Computed properties of BaZn2GaSn (I4mm)

BaZn2GaSn was modelled from BaZn2AlSn (I4mm) by replacing Al by Ga.

How was it computed?
Structure relaxed by r2SCAN in our DFT code. Relaxed separately: the hybrid HSE06 (our DFT code).

Computing times, on virtual CPUs of a shared AMD EPYC server
Method | k-points | One run
r2SCAN (our DFT code) | 9×9×9 | 94 s on 1 CPU
r2SCAN+SOC (our DFT code) | 9×9×9 | 2.7 min on 1 CPU
HSE06 (our DFT code) | 7×7×7 | 1.8 min on 4 CPUs
One run is the wall time to compute the 5-atom cell from scratch, at fixed geometry with those k-points, plus any analysis of its bands, orbitals and charges, which differs between methods.

The plasma energy is the unscreened one, from the bands' slopes on the Fermi surface, which was sampled on a fine grid of its own, and not on the k-mesh. It is not the plasmon's energy, which is shifted by transitions between bands. Among metals that have been measured, Drude fits to optical data mostly come within 10% of such values for simple and noble metals. They are up to about 40% lower for transition metals and their compounds, and lower still for strongly correlated ones. The mean over directions is a root mean square. The resistivity is only the part that phonons cause in a perfect, ordered crystal, by the Boltzmann equation with harmonic phonons and no thermal expansion. In tests, half of 74 compounds measured 1.1 to 2 times r2SCAN's value, or 1.2 to 2.1 times PBEsol's, in part from their defects. A quarter measured more, carbides often several times as much, and a few about a third less than was computed. The mean over directions is the inverse of the mean conductivity, and is near a polycrystal's value. HSE06 tends to make a metal's bands too wide and its moments too large, so a GGA is often nearer to measurement.

Where are the atoms?
The crystal is tetragonal (I4mm). Its primitive cell in extended XYZ format, in Å:
5
Lattice="0 -4.5993 0 -4.5993 0 0 2.2996 -2.2996 -5.6197" pbc="T T T"
Ga 0 -4.599 -4.226
Zn -2.3 -4.599 -2.96
Zn 0 -2.3 -2.96
Sn -2.3 -2.3 -1.413
Ba -2.3 -2.3 -5.601

What is known of its stability?
At 0 K, r2SCAN finds no imaginary vibration in a supercell of 135 atoms.

What does the calculation predict?
Property | Method and value
Formation energy (eV/atom) | r2SCAN gives −0.434, HSE06 gives −0.417
Volume per atom (Å³) | r2SCAN gives 23.77, HSE06 gives 24.16
Resistivity from phonons at 300 K (mean over directions), in μΩ cm | r2SCAN gives 28.1
Drude plasma energy (mean over directions), in eV | r2SCAN gives 4.59

It has no band gap in r2SCAN. It has none in HSE06 either. Local-orbital LDA in the program SIESTA disagrees on the volume per atom, giving 21.98 Å³.